Crystal record: La6TeS12 (R-3)

La6TeS12 was derived from Sc6TeO12 (R-3) by replacing O by S, then replacing Sc by La.

How was it computed?
We optimised the atoms and lattice with plane-wave PBEsol, keeping the symmetry. For comparison we relaxed it with the hybrid HSE06 and the machine-learned potential PET-OMat-S.

Computing times, on virtual CPUs of a shared Intel Xeon server
Method | k-points | One run
PBEsol | 4×4×4 | 2.3 min on 1 CPU
r2SCAN | 4×4×4 | 1.9 min on 1 CPU
HSE06 | 4×4×4 | 2.1 min on 8 CPUs
PET-OMat-S | n/a | under 1 s on 1 CPU
One run is the wall time to compute the 19-atom cell from scratch, at fixed geometry with those k-points, plus any analysis of its bands, orbitals and charges, which differs between methods.

Spin-orbit coupling is left out of the properties listed below, though the crystal holds Te. The formation energy's elemental references include the S8 molecule.

What does the calculation predict?
Property | PBEsol | HSE06 | PET-OMat-S
Band gap (eV) | 0.00 | 0.38 | n/a
Formation energy (eV/atom) | −1.698 | −1.843 | −1.671
Volume per atom (Å³) | 26.24 | 27.14 | 27.39
Bulk modulus (GPa) | 60 | n/a | 54

It has no band gap in PBEsol.

What is known of its stability?
At 0 K, PBEsol finds no imaginary vibration at the zone centre.

Where are the atoms?
The crystal is trigonal (R-3). Its primitive cell in POSCAR format:
La6TeS12
1.0
6.0453 3.4902 3.9381
-6.0453 3.4902 3.9381
0 -6.9805 3.9381
S La Te
12 6 1
Direct
0.5637 0.8189 0.4134
0.4363 0.1811 0.5866
0.8189 0.4134 0.5637
0.1811 0.5866 0.4363
0.4134 0.5637 0.8189
0.5866 0.4363 0.1811
0.0411 0.324 0.981
0.9589 0.676 0.019
0.324 0.981 0.0411
0.676 0.019 0.9589
0.981 0.0411 0.324
0.019 0.9589 0.676
0.3174 0.6321 0.1402
0.6826 0.3679 0.8598
0.6321 0.1402 0.3174
0.3679 0.8598 0.6826
0.1402 0.3174 0.6321
0.8598 0.6826 0.3679
0 0 0